Tetragonal Mg4ZnS5 from first principles

Mg4ZnS5 was built from Mg4ZnO5 (I4/m; itself made from MgO by substitution) by replacing O by S.

Method
VASP relaxed the cell in PBE, with PBE PAW potentials (Mg, S, Zn), a 520 eV cutoff, Gaussian smearing of 0.02 eV. That geometry also served for the hybrid HSE06@PBE (GPAW). A copy was also relaxed with the machine-learned potential MACE-MPA-0.

Computing times, on virtual CPUs of a shared server
Method | k-points | One run
PBE (VASP) | 5×5×5 | not given
HSE06@PBE (GPAW) | 3×3×3 | 3.4 min on 4 CPUs
MACE-MPA-0 | n/a | under 1 s on 1 CPU
One run is the wall time to compute the 10-atom cell from scratch, at fixed geometry with those k-points, plus any analysis of its bands, orbitals and charges, which differs between methods.

The HSE06@PBE k-mesh misses a band edge, which was reached by a step of 0.49 eV along the PBE bands. The formation energy's elemental references include the S8 molecule.

Structure
The crystal is tetragonal, I4/m (No. 87), with a = 8.224 Å, c = 5.204 Å. Its sites are S 8h (0.098, 0.297, 0), 2b (0, 0, 1/2); Mg 8h (0.400, 0.201, 0); Zn 2a (0, 0, 0). Mg has 6 S at 2.59 to 2.64 Å; Zn has 6 S at 2.57 to 2.60 Å.

Properties
Property | PBE | HSE06@PBE | MACE-MPA-0
Band gap (eV) | 1.85 | 2.83 | n/a
Formation energy (eV/atom) | −1.238 | n/a | −1.241
Volume per atom (Å³) | 17.60 | n/a | 17.51
Bulk modulus (GPa) | 77 | n/a | 73
Harmonic-mean electron mass (m_e) | 0.396 | n/a | n/a
Shear modulus (GPa) | 50 | n/a | 46
Debye temperature from elasticity (K) | 513 | n/a | 494
Highest TO phonon at Γ (cm⁻¹) | 286 | n/a | 281

In PBE the gap is indirect; the valence edge is mainly S p; the conduction edge is mainly Zn s and Mg s.

Stability
At 0 K, PBE finds no imaginary vibration at the zone centre, though MACE-MPA-0 finds a vibration that is very soft or unstable.